Computed properties of GaB3N3P (Cm)

GaB3N3P was derived from AlB3N3P (Cm; itself made from BN by substitution) by replacing Al by Ga.

How was it computed?
We optimised the atoms and lattice with plane-wave PBE+D3(BJ) in VASP, keeping the symmetry. We then ran the hybrid PBE0@PBE (GPAW) on the result.

Computing times, on virtual CPUs of a shared server
Method | k-points | One run
PBE+D3(BJ) (VASP) | 14×9×14 | not given
r2SCAN (VASP) | 14×9×14 | not given
PBE0@PBE (GPAW) | 6×3×6 | 15 min on 2 CPUs
One run is the wall time to compute the 8-atom cell from scratch, at fixed geometry with those k-points, plus any analysis of its bands, orbitals and charges, which differs between methods.

A machine-learned potential finds that this structure, once disturbed, distorts and gains at least 78 meV per atom. The formation energy's elemental references include orthorhombic P.

Where are the atoms?
{"space_group": "Cm (No. 8)", "abc_angstrom": [13.839, 2.803, 5.043], "angles": [90, 110.98, 90], "sites": [["B", "2a", 0.9995, 0, 0.0474], ["B", "2a", 0.75, 0, 0.4041], ["B", "2a", 0.4981, 0, 0.4608], ["N", "2a", 0.4972, 0, 0.1719], ["N", "2a", 0.7559, 0, 0.1296], ["N", "2a", 0.2473, 0, 0.5356], ["Ga", "2a", 0.2391, 0, 0.894], ["P", "2a", 0.0129, 0, 0.6899]]}

What does the calculation predict?
Property | Method and value
Band gap (eV) | PBE+D3(BJ) gives 1.10, PBE0@PBE gives 3.07
Formation energy (eV/atom) | PBE+D3(BJ) gives −0.360
Volume per atom (Å³) | PBE+D3(BJ) gives 11.42

In PBE+D3(BJ) the gap is indirect; the valence edge is mainly N p; the conduction edge is mainly B p. The tight-binding model GFN1-xTB has no result, as it relaxes the crystal to another structure.

What is known of its stability?
At 0 K, the machine-learned potential MACE-MPA-0+D3(BJ) finds a vibration that is very soft or unstable.